Relaxed structures: CdHgZn6Te8

One point defect at a time was put into CdHgZn6Te8: Te vacancy (site 2 of 8); Cd interstitial. The perfect cell has 32 atoms. Its lattice was held, and the atoms relaxed.

CdHgZn6Te8 (Cm), relaxed in HSE06:
{"group": "Cm", "cell": {"a": 30.07, "b": 4.408, "c": 7.627, "beta": 104.69}, "sites": [["Cd", "2a", 0.3767, 0, 0.044], ["Hg", "2a", 0.3772, 0.5, 0.5437], ["Te", "2a", 0.0951, 0.5, 0.9282], ["Te", "2a", 0.0952, 0, 0.4283], ["Te", "2a", 0.2167, 0, 0.8834], ["Te", "2a", 0.2168, 0.5, 0.3836], ["Te", "2a", 0.3377, 0.5, 0.1704], ["Te", "2a", 0.3379, 0, 0.6717], ["Te", "2a", 0.4737, 0, 0.1406], ["Te", "2a", 0.4738, 0.5, 0.6403], ["Zn", "2a", 0.0033, 0.5, 0.8369], ["Zn", "2a", 0.0034, 0, 0.3364], ["Zn", "2a", 0.125, 0, 0.7916], ["Zn", "2a", 0.1251, 0.5, 0.2916], ["Zn", "2a", 0.2462, 0.5, 0.0798], ["Zn", "2a", 0.2464, 0, 0.5795]]}

A neutral Te vacancy (site 2 of 8) in CdHgZn6Te8 (Cm), 32-atom cell, relaxed in HSE06:
31
Lattice="1.9359 4.4078 -7.3769 -1.9359 4.4078 7.3769 13.0994 -2.2039 7.3798" pbc="T T T"
Zn 4.799 4.284 -4.099
Zn 0.688 4.308 -2.494
Te 3.269 4.204 -1.89
Zn 6.44 5.069 -0.538
Zn 3.82 2.055 -0.371
Zn 4.272 6.303 -0.374
Te 9.883 4.461 -0.014
Te 6.367 2.361 0.408
Zn -0.176 2.163 1.246
Zn -0.132 6.592 1.174
Hg 10.951 2.354 1.449
Te 2.496 6.51 1.775
Te 2.397 2.146 1.91
Te 13.666 2.16 2.203
Zn 6.716 2.19 3.067
Zn 2.822 4.395 3.363
Te 9.258 2.192 3.726
Zn 6.669 6.728 3.707
Te 5.452 4.422 4.067
Te 5.384 0.124 4.158
Zn -1.134 4.309 5.003
Cd 9.874 4.445 5.249
Cd 9.893 -0.004 5.362
Te 1.479 4.19 5.654
Te 12.654 4.326 5.904
Te 12.673 -0.088 5.956
Zn 5.911 5 6.594
Te 8.243 4.386 7.509
Hg 9.206 1.961 8.832
Te 11.826 2.19 9.67
Te 7.312 2.256 11.054

A neutral Te vacancy (site 2 of 8) in CdHgZn6Te8 (Cm), 32-atom cell, relaxed in PBEsol:
31
Lattice="1.9097 4.3511 -7.2776 -1.9097 4.3511 7.2776 12.9616 -2.1755 7.2909" pbc="T T T"
Zn 4.753 4.223 -4.037
Zn 0.672 4.257 -2.459
Te 3.233 4.154 -1.859
Zn 6.387 5.012 -0.519
Zn 3.791 2.027 -0.367
Zn 4.248 6.212 -0.365
Te 9.678 4.405 -0.037
Te 6.305 2.353 0.402
Zn -0.154 2.139 1.234
Zn -0.121 6.521 1.153
Hg 10.821 2.334 1.422
Te 2.481 6.427 1.741
Te 2.388 2.114 1.888
Te 13.521 2.142 2.181
Zn 6.647 2.161 3.031
Zn 2.787 4.34 3.319
Te 9.158 2.175 3.694
Zn 6.598 6.632 3.682
Te 5.38 4.351 4.001
Te 5.328 0.128 4.129
Zn -1.116 4.253 4.952
Cd 9.745 4.417 5.203
Cd 9.77 -0.011 5.309
Te 1.471 4.124 5.591
Te 12.507 4.272 5.831
Te 12.531 -0.085 5.892
Zn 5.856 4.946 6.491
Te 8.138 4.303 7.444
Hg 9.158 1.869 8.693
Te 11.736 2.168 9.561
Te 7.244 2.238 10.879

A neutral Te vacancy (site 2 of 8) in CdHgZn6Te8 (Cm), 32-atom cell, relaxed in r2SCAN:
31
Lattice="1.9258 4.3859 -7.3387 -1.9258 4.3859 7.3387 13.0867 -2.193 7.3562" pbc="T T T"
Zn 4.79 4.262 -4.068
Zn 0.678 4.29 -2.476
Te 3.252 4.185 -1.878
Zn 6.398 5.041 -0.541
Zn 3.819 2.049 -0.367
Zn 4.281 6.268 -0.366
Te 9.827 4.444 -0.021
Te 6.351 2.364 0.413
Zn -0.156 2.153 1.246
Zn -0.111 6.581 1.161
Hg 10.935 2.326 1.42
Te 2.502 6.481 1.766
Te 2.403 2.135 1.905
Te 13.653 2.156 2.207
Zn 6.709 2.19 3.065
Zn 2.821 4.377 3.352
Te 9.238 2.194 3.715
Zn 6.66 6.697 3.719
Te 5.372 0.13 4.149
Te 5.435 4.404 4.051
Zn -1.12 4.288 5.009
Cd 9.831 4.449 5.247
Cd 9.87 -0.017 5.33
Te 1.486 4.168 5.636
Te 12.652 -0.085 5.947
Te 12.627 4.308 5.887
Zn 5.912 5.001 6.557
Te 8.197 4.322 7.498
Hg 9.303 1.857 8.775
Te 11.871 2.192 9.659
Te 7.295 2.245 10.963

A neutral Te vacancy (site 2 of 8) in CdHgZn6Te8 (Cm), 32-atom cell, relaxed in r2SCAN+D3(BJ)-ATM:
31
Lattice="1.9159 4.3637 -7.3012 -1.9159 4.3637 7.3012 13.0306 -2.1819 7.3215" pbc="T T T"
Zn 4.766 4.241 -4.043
Zn 0.674 4.273 -2.461
Te 3.24 4.179 -1.859
Zn 6.43 5.028 -0.514
Zn 3.801 2.043 -0.367
Zn 4.301 6.239 -0.352
Te 9.744 4.423 -0.028
Te 6.325 2.351 0.409
Zn -0.154 2.146 1.241
Zn -0.107 6.555 1.154
Hg 10.875 2.313 1.413
Te 2.497 6.451 1.753
Te 2.393 2.123 1.895
Te 13.585 2.15 2.197
Zn 6.68 2.172 3.047
Zn 2.803 4.355 3.334
Te 9.198 2.19 3.705
Zn 6.626 6.654 3.678
Te 5.407 4.371 4.023
Te 5.35 0.125 4.13
Zn -1.112 4.269 4.99
Cd 9.781 4.443 5.232
Cd 9.817 -0.021 5.305
Te 1.484 4.143 5.614
Te 12.59 -0.082 5.919
Te 12.566 4.29 5.86
Zn 5.876 4.956 6.523
Te 8.152 4.286 7.472
Hg 9.277 1.822 8.721
Te 11.825 2.186 9.615
Te 7.265 2.236 10.89

A neutral Cd interstitial in CdHgZn6Te8 (Cm), 32-atom cell, relaxed in HSE06:
33
Lattice="1.9359 4.4078 -7.3769 -1.9359 4.4078 7.3769 13.0994 -2.2039 7.3798" pbc="T T T"
Zn 4.738 4.408 -3.933
Zn 0.667 4.416 -2.368
Te 3.252 4.412 -1.696
Zn 7.502 4.387 -0.576
Zn 3.772 2.237 -0.224
Zn 3.801 6.58 -0.219
Te 10.053 4.387 0.093
Te 6.333 2.216 0.433
Zn -0.301 2.216 1.318
Zn -0.292 6.602 1.312
Hg 10.868 2.194 1.612
Te 2.281 2.204 1.999
Te 2.292 6.61 1.997
Te 13.581 2.202 2.325
Zn 6.539 2.198 3.088
Zn 6.464 6.616 3.093
Zn 2.845 4.406 3.42
Te 9.089 2.196 3.759
Te 9.036 6.614 3.769
Te 5.372 0.009 4.122
Te 5.402 4.398 4.117
Zn -0.999 4.409 5.077
Cd 9.887 -0.062 5.264
Cd 9.864 4.463 5.261
Te 1.504 4.406 5.732
Te 12.72 -0.103 5.982
Te 12.709 4.521 5.978
Zn 5.535 4.429 6.801
Hg 10.808 2.209 6.861
Te 8.094 4.421 7.468
Te 4.435 2.192 7.807
Cd 8.868 2.203 9.046
Te 11.691 2.208 9.854

A neutral Cd interstitial in CdHgZn6Te8 (Cm), 32-atom cell, relaxed in PBEsol:
33
Lattice="1.9097 4.3511 -7.2776 -1.9097 4.3511 7.2776 12.9616 -2.1755 7.2909" pbc="T T T"
Zn 4.676 4.353 -3.879
Zn 0.644 4.361 -2.328
Te 3.205 4.356 -1.673
Zn 7.42 4.331 -0.566
Zn 3.727 2.217 -0.215
Zn 3.757 6.488 -0.21
Te 9.939 4.335 0.094
Te 6.261 2.191 0.432
Zn -0.307 2.196 1.294
Zn -0.296 6.512 1.29
Hg 10.765 2.157 1.596
Te 2.248 2.177 1.973
Te 2.261 6.526 1.971
Te 13.448 2.175 2.309
Zn 6.469 2.168 3.052
Zn 6.384 6.533 3.054
Zn 2.818 4.349 3.367
Te 8.986 2.166 3.721
Te 8.923 6.53 3.721
Te 5.308 0.012 4.069
Te 5.344 4.338 4.063
Zn -0.955 4.353 5.016
Cd 9.803 -0.066 5.203
Cd 9.777 4.41 5.2
Te 1.516 4.35 5.664
Te 12.592 -0.108 5.91
Te 12.579 4.473 5.906
Zn 5.466 4.372 6.711
Hg 10.7 2.181 6.777
Te 7.997 4.35 7.364
Te 4.389 2.161 7.704
Cd 8.796 2.174 8.941
Te 11.573 2.182 9.74

A neutral Cd interstitial in CdHgZn6Te8 (Cm), 32-atom cell, relaxed in r2SCAN:
33
Lattice="1.9258 4.3859 -7.3387 -1.9258 4.3859 7.3387 13.0867 -2.193 7.3562" pbc="T T T"
Zn 4.729 4.387 -3.908
Zn 0.672 4.395 -2.345
Te 3.247 4.391 -1.684
Zn 7.479 4.365 -0.567
Zn 3.765 2.227 -0.22
Zn 3.797 6.547 -0.213
Te 10.013 4.36 0.098
Te 6.313 2.206 0.434
Zn -0.288 2.209 1.312
Zn -0.279 6.567 1.307
Hg 10.881 2.178 1.617
Te 2.281 2.194 1.993
Te 2.293 6.578 1.989
Te 13.583 2.192 2.335
Zn 6.522 2.186 3.076
Zn 6.458 6.585 3.084
Zn 2.848 4.385 3.405
Te 9.057 2.185 3.738
Te 9.016 6.582 3.756
Te 5.361 0.009 4.105
Te 5.392 4.377 4.098
Zn -0.981 4.387 5.053
Cd 9.86 4.437 5.249
Cd 9.884 -0.057 5.253
Te 1.508 4.384 5.705
Te 12.719 -0.106 5.967
Te 12.707 4.503 5.964
Hg 10.783 2.198 6.832
Zn 5.52 4.408 6.769
Te 8.061 4.398 7.433
Te 4.428 2.181 7.773
Cd 8.875 2.191 9.007
Te 11.696 2.197 9.821

A neutral Cd interstitial in CdHgZn6Te8 (Cm), 32-atom cell, relaxed in r2SCAN+D3(BJ)-ATM:
33
Lattice="1.9159 4.3637 -7.3012 -1.9159 4.3637 7.3012 13.0306 -2.1819 7.3215" pbc="T T T"
Zn 4.703 4.365 -3.888
Zn 0.663 4.374 -2.334
Te 3.227 4.37 -1.676
Zn 7.45 4.342 -0.564
Zn 3.747 2.219 -0.215
Zn 3.781 6.511 -0.209
Te 9.972 4.338 0.099
Te 6.285 2.197 0.434
Zn -0.292 2.202 1.303
Zn -0.282 6.53 1.297
Hg 10.839 2.164 1.612
Te 2.266 2.183 1.982
Te 2.279 6.544 1.979
Te 13.528 2.181 2.324
Zn 6.496 2.175 3.062
Zn 6.418 6.552 3.067
Zn 2.837 4.362 3.385
Te 9.019 2.172 3.723
Te 8.963 6.549 3.737
Te 5.334 0.011 4.084
Te 5.369 4.352 4.079
Zn -0.962 4.366 5.032
Cd 9.851 -0.064 5.226
Cd 9.824 4.421 5.22
Te 1.514 4.362 5.68
Te 12.667 -0.108 5.937
Te 12.653 4.486 5.933
Zn 5.495 4.387 6.737
Hg 10.741 2.189 6.802
Te 8.027 4.373 7.395
Te 4.411 2.169 7.732
Cd 8.838 2.179 8.972
Te 11.642 2.187 9.781
